Relaxed structures: SnPbGe3Si3

Biaxial strain was applied to SnPbGe3Si3 in the (001) plane. Positive strain is tensile. Indices refer to the conventional cell of the ordered crystal (Pm). The atoms and the rest of the lattice relaxed, so that the only stress is the imposed one.

SnPbGe3Si3 (Pm), relaxed in PBEsol (our DFT code):
{"group": "Pm", "cell": {"a": 7.169, "b": 4.135, "c": 7.171, "beta": 110.04}, "sites": [["Ge", "1a", 0.6393, 0, 0.3671], ["Ge", "1b", 0.25, 0.5, 0.7506], ["Ge", "1b", 0.7525, 0.5, 0.2473], ["Pb", "1a", 0.245, 0, 0.2486], ["Si", "1a", 0.1332, 0, 0.8601], ["Si", "1b", 0.1122, 0.5, 0.3885], ["Si", "1b", 0.6165, 0.5, 0.8836], ["Sn", "1a", 0.7513, 0, 0.7541]]}

SnPbGe3Si3 (Pm), relaxed in WC (GPAW):
{"group": "Pm", "cell": {"a": 7.17, "b": 4.138, "c": 7.174, "beta": 109.95}, "sites": [["Ge", "1a", 0.6389, 0, 0.3676], ["Ge", "1b", 0.25, 0.5, 0.7505], ["Ge", "1b", 0.7524, 0.5, 0.2473], ["Pb", "1a", 0.2453, 0, 0.2486], ["Si", "1a", 0.1327, 0, 0.8606], ["Si", "1b", 0.1127, 0.5, 0.388], ["Si", "1b", 0.6167, 0.5, 0.8833], ["Sn", "1a", 0.7513, 0, 0.7541]]}

SnPbGe3Si3 (Pm), relaxed in GAM (VASP):
{"group": "Pm", "cell": {"a": 7.308, "b": 4.209, "c": 7.313, "beta": 110.05}, "sites": [["Ge", "1a", 0.6399, 0, 0.3681], ["Ge", "1b", 0.249, 0.5, 0.7501], ["Ge", "1b", 0.7545, 0.5, 0.2455], ["Pb", "1a", 0.2435, 0, 0.248], ["Si", "1a", 0.1318, 0, 0.8606], ["Si", "1b", 0.1121, 0.5, 0.3877], ["Si", "1b", 0.6171, 0.5, 0.8832], ["Sn", "1a", 0.7521, 0, 0.7567]]}

SnPbGe3Si3 (Pm), relaxed in PBEsol0 (our DFT code):
{"group": "Pm", "cell": {"a": 7.094, "b": 4.082, "c": 7.105, "beta": 109.64}, "sites": [["Ge", "1a", 0.638, 0, 0.3686], ["Ge", "1b", 0.2495, 0.5, 0.7495], ["Ge", "1b", 0.7526, 0.5, 0.2478], ["Pb", "1a", 0.2464, 0, 0.248], ["Si", "1a", 0.1323, 0, 0.8621], ["Si", "1b", 0.1139, 0.5, 0.3863], ["Si", "1b", 0.6159, 0.5, 0.884], ["Sn", "1a", 0.7514, 0, 0.7537]]}

SnPbGe3Si3 (Pm), relaxed in LDA (CP2K):
{"group": "Pm", "cell": {"a": 7.049, "b": 4.078, "c": 7.053, "beta": 109.8}, "sites": [["Ge", "1a", 0.6379, 0, 0.3675], ["Ge", "1b", 0.2495, 0.5, 0.7502], ["Ge", "1b", 0.752, 0.5, 0.2476], ["Pb", "1a", 0.2466, 0, 0.2493], ["Si", "1a", 0.1326, 0, 0.8623], ["Si", "1b", 0.1139, 0.5, 0.3863], ["Si", "1b", 0.6166, 0.5, 0.8831], ["Sn", "1a", 0.7508, 0, 0.7537]]}

SnPbGe3Si3 (Pm), -1.6% biaxial strain in the (001) plane, relaxed in PBEsol (our DFT code):
{"group": "Pm", "cell": {"a": 7.054, "b": 4.069, "c": 7.209, "beta": 109.53}, "sites": [["Ge", "1a", 0.6388, 0, 0.3686], ["Ge", "1b", 0.2509, 0.5, 0.7499], ["Ge", "1b", 0.7529, 0.5, 0.2472], ["Pb", "1a", 0.243, 0, 0.2445], ["Si", "1a", 0.1331, 0, 0.8606], ["Si", "1b", 0.1138, 0.5, 0.391], ["Si", "1b", 0.6179, 0.5, 0.8868], ["Sn", "1a", 0.7497, 0, 0.7514]]}

SnPbGe3Si3 (Pm), -1.6% biaxial strain in the (001) plane, relaxed in WC (GPAW):
{"group": "Pm", "cell": {"a": 7.056, "b": 4.072, "c": 7.213, "beta": 109.47}, "sites": [["Ge", "1a", 0.6385, 0, 0.369], ["Ge", "1b", 0.2509, 0.5, 0.7498], ["Ge", "1b", 0.7528, 0.5, 0.2471], ["Pb", "1a", 0.2432, 0, 0.2446], ["Si", "1a", 0.1327, 0, 0.8611], ["Si", "1b", 0.1142, 0.5, 0.3905], ["Si", "1b", 0.6182, 0.5, 0.8865], ["Sn", "1a", 0.7496, 0, 0.7514]]}

SnPbGe3Si3 (Pm), -1.6% biaxial strain in the (001) plane, relaxed in r2SCAN (our DFT code):
{"group": "Pm", "cell": {"a": 7.066, "b": 4.075, "c": 7.216, "beta": 109.61}, "sites": [["Ge", "1a", 0.639, 0, 0.3687], ["Ge", "1b", 0.2504, 0.5, 0.7496], ["Ge", "1b", 0.7528, 0.5, 0.2475], ["Pb", "1a", 0.2436, 0, 0.2452], ["Si", "1a", 0.1331, 0, 0.8608], ["Si", "1b", 0.1137, 0.5, 0.3901], ["Si", "1b", 0.6176, 0.5, 0.8864], ["Sn", "1a", 0.7498, 0, 0.7516]]}

SnPbGe3Si3 (Pm), -1.6% biaxial strain in the (001) plane, relaxed in PBEsol0 (our DFT code):
{"group": "Pm", "cell": {"a": 6.981, "b": 4.018, "c": 7.127, "beta": 109.37}, "sites": [["Ge", "1a", 0.6368, 0, 0.3678], ["Ge", "1b", 0.2508, 0.5, 0.7505], ["Ge", "1b", 0.7549, 0.5, 0.2496], ["Pb", "1a", 0.2442, 0, 0.2439], ["Si", "1a", 0.131, 0, 0.8606], ["Si", "1b", 0.1172, 0.5, 0.3887], ["Si", "1b", 0.6172, 0.5, 0.8877], ["Sn", "1a", 0.7478, 0, 0.7511]]}

SnPbGe3Si3 (Pm), -0.8% biaxial strain in the (001) plane, relaxed in PBEsol (our DFT code):
{"group": "Pm", "cell": {"a": 7.112, "b": 4.102, "c": 7.19, "beta": 109.77}, "sites": [["Ge", "1a", 0.6393, 0, 0.3681], ["Ge", "1b", 0.2502, 0.5, 0.7501], ["Ge", "1b", 0.7525, 0.5, 0.247], ["Pb", "1a", 0.2443, 0, 0.2468], ["Si", "1a", 0.1333, 0, 0.8606], ["Si", "1b", 0.1128, 0.5, 0.3895], ["Si", "1b", 0.6169, 0.5, 0.885], ["Sn", "1a", 0.7507, 0, 0.7529]]}

SnPbGe3Si3 (Pm), -0.8% biaxial strain in the (001) plane, relaxed in WC (GPAW):
{"group": "Pm", "cell": {"a": 7.113, "b": 4.105, "c": 7.194, "beta": 109.72}, "sites": [["Ge", "1a", 0.6388, 0, 0.3684], ["Ge", "1b", 0.2503, 0.5, 0.7501], ["Ge", "1b", 0.7524, 0.5, 0.2471], ["Pb", "1a", 0.2443, 0, 0.2467], ["Si", "1a", 0.1329, 0, 0.861], ["Si", "1b", 0.1133, 0.5, 0.3892], ["Si", "1b", 0.6174, 0.5, 0.8848], ["Sn", "1a", 0.7506, 0, 0.7528]]}

SnPbGe3Si3 (Pm), -0.8% biaxial strain in the (001) plane, relaxed in r2SCAN (our DFT code):
{"group": "Pm", "cell": {"a": 7.124, "b": 4.108, "c": 7.201, "beta": 109.82}, "sites": [["Ge", "1a", 0.6394, 0, 0.3681], ["Ge", "1b", 0.2499, 0.5, 0.7499], ["Ge", "1b", 0.7524, 0.5, 0.2473], ["Pb", "1a", 0.2447, 0, 0.2473], ["Si", "1a", 0.1331, 0, 0.8609], ["Si", "1b", 0.1129, 0.5, 0.389], ["Si", "1b", 0.6169, 0.5, 0.8848], ["Sn", "1a", 0.7506, 0, 0.7528]]}

SnPbGe3Si3 (Pm), -0.8% biaxial strain in the (001) plane, relaxed in PBEsol0 (our DFT code):
{"group": "Pm", "cell": {"a": 7.037, "b": 4.051, "c": 7.114, "beta": 109.53}, "sites": [["Ge", "1a", 0.6374, 0, 0.3684], ["Ge", "1b", 0.2499, 0.5, 0.7498], ["Ge", "1b", 0.7536, 0.5, 0.2488], ["Pb", "1a", 0.2457, 0, 0.2462], ["Si", "1a", 0.1319, 0, 0.8615], ["Si", "1b", 0.1154, 0.5, 0.3868], ["Si", "1b", 0.6162, 0.5, 0.8857], ["Sn", "1a", 0.7499, 0, 0.7528]]}

SnPbGe3Si3 (Pm), +0.8% biaxial strain in the (001) plane, relaxed in PBEsol (our DFT code):
{"group": "Pm", "cell": {"a": 7.148, "b": 4.168, "c": 7.226, "beta": 110.39}, "sites": [["Ge", "1a", 0.6341, 0, 0.3607], ["Ge", "1b", 0.2485, 0.5, 0.7501], ["Ge", "1b", 0.7519, 0.5, 0.2473], ["Pb", "1a", 0.7496, 0, 0.7545], ["Si", "1a", 0.141, 0, 0.8671], ["Si", "1b", 0.1176, 0.5, 0.3838], ["Si", "1b", 0.6128, 0.5, 0.8883], ["Sn", "1a", 0.2445, 0, 0.2482]]}

SnPbGe3Si3 (Pm), +0.8% biaxial strain in the (001) plane, relaxed in WC (GPAW):
{"group": "Pm", "cell": {"a": 7.15, "b": 4.171, "c": 7.228, "beta": 110.33}, "sites": [["Ge", "1a", 0.6337, 0, 0.3612], ["Ge", "1b", 0.2485, 0.5, 0.7501], ["Ge", "1b", 0.7519, 0.5, 0.2474], ["Pb", "1a", 0.7496, 0, 0.7543], ["Si", "1a", 0.1405, 0, 0.8674], ["Si", "1b", 0.118, 0.5, 0.3836], ["Si", "1b", 0.6133, 0.5, 0.8877], ["Sn", "1a", 0.2444, 0, 0.2483]]}

SnPbGe3Si3 (Pm), +0.8% biaxial strain in the (001) plane, relaxed in r2SCAN (our DFT code):
{"group": "Pm", "cell": {"a": 7.169, "b": 4.174, "c": 7.239, "beta": 110.24}, "sites": [["Ge", "1a", 0.6333, 0, 0.3605], ["Ge", "1b", 0.2495, 0.5, 0.7506], ["Ge", "1b", 0.7523, 0.5, 0.2475], ["Pb", "1a", 0.7494, 0, 0.7535], ["Si", "1a", 0.1397, 0, 0.8673], ["Si", "1b", 0.1176, 0.5, 0.3842], ["Si", "1b", 0.6132, 0.5, 0.888], ["Sn", "1a", 0.245, 0, 0.2484]]}

SnPbGe3Si3 (Pm), +0.8% biaxial strain in the (001) plane, relaxed in PBEsol0 (our DFT code):
{"group": "Pm", "cell": {"a": 7.093, "b": 4.116, "c": 7.151, "beta": 109.84}, "sites": [["Ge", "1a", 0.6319, 0, 0.3611], ["Ge", "1b", 0.2504, 0.5, 0.7514], ["Ge", "1b", 0.7534, 0.5, 0.2482], ["Pb", "1a", 0.749, 0, 0.7523], ["Si", "1a", 0.1368, 0, 0.8673], ["Si", "1b", 0.1184, 0.5, 0.3848], ["Si", "1b", 0.6145, 0.5, 0.8874], ["Sn", "1a", 0.2456, 0, 0.2475]]}

SnPbGe3Si3 (Pm), +1.6% biaxial strain in the (001) plane, relaxed in PBEsol (our DFT code):
{"group": "Pm", "cell": {"a": 7.126, "b": 4.201, "c": 7.284, "beta": 110.59}, "sites": [["Ge", "1a", 0.6346, 0, 0.3608], ["Ge", "1b", 0.2481, 0.5, 0.7502], ["Ge", "1b", 0.7511, 0.5, 0.2471], ["Pb", "1a", 0.7484, 0, 0.7535], ["Si", "1a", 0.142, 0, 0.8677], ["Si", "1b", 0.1185, 0.5, 0.3844], ["Si", "1b", 0.6143, 0.5, 0.8884], ["Sn", "1a", 0.2429, 0, 0.248]]}

SnPbGe3Si3 (Pm), +1.6% biaxial strain in the (001) plane, relaxed in WC (GPAW):
{"group": "Pm", "cell": {"a": 7.128, "b": 4.204, "c": 7.285, "beta": 110.55}, "sites": [["Ge", "1a", 0.6345, 0, 0.3613], ["Ge", "1b", 0.248, 0.5, 0.7502], ["Ge", "1b", 0.7513, 0.5, 0.2473], ["Pb", "1a", 0.7481, 0, 0.7535], ["Si", "1a", 0.1413, 0, 0.8678], ["Si", "1b", 0.1191, 0.5, 0.3841], ["Si", "1b", 0.6146, 0.5, 0.8881], ["Sn", "1a", 0.2431, 0, 0.2478]]}

SnPbGe3Si3 (Pm), +1.6% biaxial strain in the (001) plane, relaxed in GAM (VASP):
{"group": "Pm", "cell": {"a": 7.286, "b": 4.276, "c": 7.425, "beta": 110.56}, "sites": [["Ge", "1a", 0.6332, 0, 0.3603], ["Ge", "1b", 0.2493, 0.5, 0.7509], ["Ge", "1b", 0.7536, 0.5, 0.2458], ["Pb", "1a", 0.7493, 0, 0.7563], ["Si", "1a", 0.1406, 0, 0.8681], ["Si", "1b", 0.1186, 0.5, 0.3829], ["Si", "1b", 0.6146, 0.5, 0.8889], ["Sn", "1a", 0.2408, 0, 0.2466]]}

SnPbGe3Si3 (Pm), +1.6% biaxial strain in the (001) plane, relaxed in r2SCAN (our DFT code):
{"group": "Pm", "cell": {"a": 7.158, "b": 4.208, "c": 7.296, "beta": 110.5}, "sites": [["Ge", "1a", 0.6344, 0, 0.3612], ["Ge", "1b", 0.2487, 0.5, 0.7503], ["Ge", "1b", 0.7518, 0.5, 0.2475], ["Pb", "1a", 0.7483, 0, 0.7537], ["Si", "1a", 0.1404, 0, 0.8672], ["Si", "1b", 0.1184, 0.5, 0.3839], ["Si", "1b", 0.6138, 0.5, 0.8884], ["Sn", "1a", 0.2442, 0, 0.2478]]}

SnPbGe3Si3 (Pm), +1.6% biaxial strain in the (001) plane, relaxed in PBEsol0 (our DFT code):
{"group": "Pm", "cell": {"a": 7.083, "b": 4.149, "c": 7.208, "beta": 110.2}, "sites": [["Ge", "1a", 0.633, 0, 0.3606], ["Ge", "1b", 0.2498, 0.5, 0.7516], ["Ge", "1b", 0.754, 0.5, 0.2489], ["Pb", "1a", 0.7463, 0, 0.7522], ["Si", "1a", 0.1366, 0, 0.8667], ["Si", "1b", 0.1204, 0.5, 0.3848], ["Si", "1b", 0.6148, 0.5, 0.8884], ["Sn", "1a", 0.2451, 0, 0.2469]]}

SnPbGe3Si3 (Pm), +1.6% biaxial strain in the (001) plane, relaxed in LDA (CP2K):
{"group": "Pm", "cell": {"a": 7.021, "b": 4.143, "c": 7.162, "beta": 110.19}, "sites": [["Ge", "1a", 0.6337, 0, 0.3621], ["Ge", "1b", 0.2491, 0.5, 0.7509], ["Ge", "1b", 0.7517, 0.5, 0.2476], ["Pb", "1a", 0.7481, 0, 0.752], ["Si", "1a", 0.1387, 0, 0.868], ["Si", "1b", 0.119, 0.5, 0.3843], ["Si", "1b", 0.6158, 0.5, 0.8868], ["Sn", "1a", 0.2441, 0, 0.2483]]}

SnPbGe3Si3 (Pm), +1.6% biaxial strain in the (001) plane, other dimensions held, relaxed in PBEsol (our DFT code):
{"group": "Pm", "cell": {"a": 7.185, "b": 4.201, "c": 7.284, "beta": 110.34}, "sites": [["Ge", "1a", 0.634, 0, 0.3609], ["Ge", "1b", 0.2486, 0.5, 0.7501], ["Ge", "1b", 0.7514, 0.5, 0.247], ["Pb", "1a", 0.7496, 0, 0.7542], ["Si", "1a", 0.1413, 0, 0.8676], ["Si", "1b", 0.1176, 0.5, 0.3838], ["Si", "1b", 0.6134, 0.5, 0.888], ["Sn", "1a", 0.244, 0, 0.2483]]}

SnPbGe3Si3 (Pm), +1.6% biaxial strain in the (001) plane, other dimensions held, relaxed in WC (GPAW):
{"group": "Pm", "cell": {"a": 7.188, "b": 4.204, "c": 7.285, "beta": 110.25}, "sites": [["Ge", "1a", 0.6337, 0, 0.3614], ["Ge", "1b", 0.2486, 0.5, 0.7501], ["Ge", "1b", 0.7516, 0.5, 0.2473], ["Pb", "1a", 0.7494, 0, 0.754], ["Si", "1a", 0.1407, 0, 0.8678], ["Si", "1b", 0.1181, 0.5, 0.3835], ["Si", "1b", 0.6137, 0.5, 0.8878], ["Sn", "1a", 0.2441, 0, 0.2482]]}

SnPbGe3Si3 (Pm), +1.6% biaxial strain in the (001) plane, other dimensions held, relaxed in r2SCAN (our DFT code):
{"group": "Pm", "cell": {"a": 7.199, "b": 4.208, "c": 7.296, "beta": 110.34}, "sites": [["Ge", "1a", 0.6337, 0, 0.3612], ["Ge", "1b", 0.2491, 0.5, 0.7503], ["Ge", "1b", 0.7519, 0.5, 0.2474], ["Pb", "1a", 0.7493, 0, 0.7539], ["Si", "1a", 0.1401, 0, 0.8674], ["Si", "1b", 0.1178, 0.5, 0.3836], ["Si", "1b", 0.6133, 0.5, 0.8882], ["Sn", "1a", 0.2448, 0, 0.2481]]}

SnPbGe3Si3 (Pm), +1.6% biaxial strain in the (001) plane, other dimensions held, relaxed in PBEsol0 (our DFT code):
{"group": "Pm", "cell": {"a": 7.116, "b": 4.149, "c": 7.208, "beta": 109.95}, "sites": [["Ge", "1a", 0.6323, 0, 0.3606], ["Ge", "1b", 0.2503, 0.5, 0.7517], ["Ge", "1b", 0.7539, 0.5, 0.2484], ["Pb", "1a", 0.7475, 0, 0.752], ["Si", "1a", 0.1364, 0, 0.8673], ["Si", "1b", 0.1195, 0.5, 0.3848], ["Si", "1b", 0.6145, 0.5, 0.8879], ["Sn", "1a", 0.2456, 0, 0.2473]]}
